Relaxed structures: Mg2SiO4

In Mg2SiO4, every Si atom was replaced by Ti, Ge or Sn. Each began in the structure of Mg2SiO4, and the atoms and the lattice relaxed within its symmetry.

Mg2SiO4 (I-42d), relaxed in PBEsol (VASP):
{"group": "I-42d", "cell": {"a": 6.944, "c": 6.38}, "sites": [["Mg", "8d", 0.1945, 0.25, 0.125], ["O", "16e", 0.0233, 0.2023, 0.3678], ["Si", "4b", 0, 0, 0.5]]}

Mg2TiO4 (I-42d), relaxed in PBEsol (VASP):
{"group": "I-42d", "cell": {"a": 7.13, "c": 6.947}, "sites": [["Mg", "8d", 0.1405, 0.25, 0.125], ["O", "16e", 0.0163, 0.7123, 0.8951], ["Ti", "4b", 0, 0, 0.5]]}

Mg2TiO4 (I-42d), relaxed in r2SCAN (VASP):
{"group": "I-42d", "cell": {"a": 7.124, "c": 6.956}, "sites": [["Mg", "8d", 0.1376, 0.25, 0.125], ["O", "16e", 0.0185, 0.7129, 0.8957], ["Ti", "4b", 0, 0, 0.5]]}

Mg2GeO4 (I-42d), relaxed in r2SCAN (VASP):
{"group": "I-42d", "cell": {"a": 7.101, "c": 6.75}, "sites": [["Ge", "4b", 0, 0, 0.5], ["Mg", "8d", 0.1512, 0.25, 0.125], ["O", "16e", 0.0109, 0.7094, 0.8935]]}

Mg2SnO4 (I-42d), relaxed in PBEsol (VASP):
{"group": "I-42d", "cell": {"a": 7.286, "c": 6.962}, "sites": [["Mg", "8d", 0.1286, 0.25, 0.125], ["O", "16e", 0.0165, 0.7358, 0.887], ["Sn", "4b", 0, 0, 0.5]]}

Mg2SnO4 (I-42d), relaxed in r2SCAN (VASP):
{"group": "I-42d", "cell": {"a": 7.268, "c": 6.997}, "sites": [["Mg", "8d", 0.1253, 0.25, 0.125], ["O", "16e", 0.0206, 0.7329, 0.8899], ["Sn", "4b", 0, 0, 0.5]]}

Mg2GeO4 (I-42d), held on the lattice of Mg2SiO4, relaxed in PBEsol (VASP) (doubtful):
{"group": "I-42d", "cell": {"a": 6.944, "c": 6.38}, "sites": [["Ge", "4b", 0, 0, 0.5], ["Mg", "8d", 0.1952, 0.25, 0.125], ["O", "16e", 0.0324, 0.2269, 0.379]]}

Mg2GeO4 (I-42d), held on the lattice of Mg2SiO4, relaxed in r2SCAN (VASP):
{"group": "I-42d", "cell": {"a": 6.926, "c": 6.47}, "sites": [["Ge", "4b", 0, 0, 0.5], ["Mg", "8d", 0.1867, 0.25, 0.125], ["O", "16e", 0.0275, 0.2271, 0.3761]]}
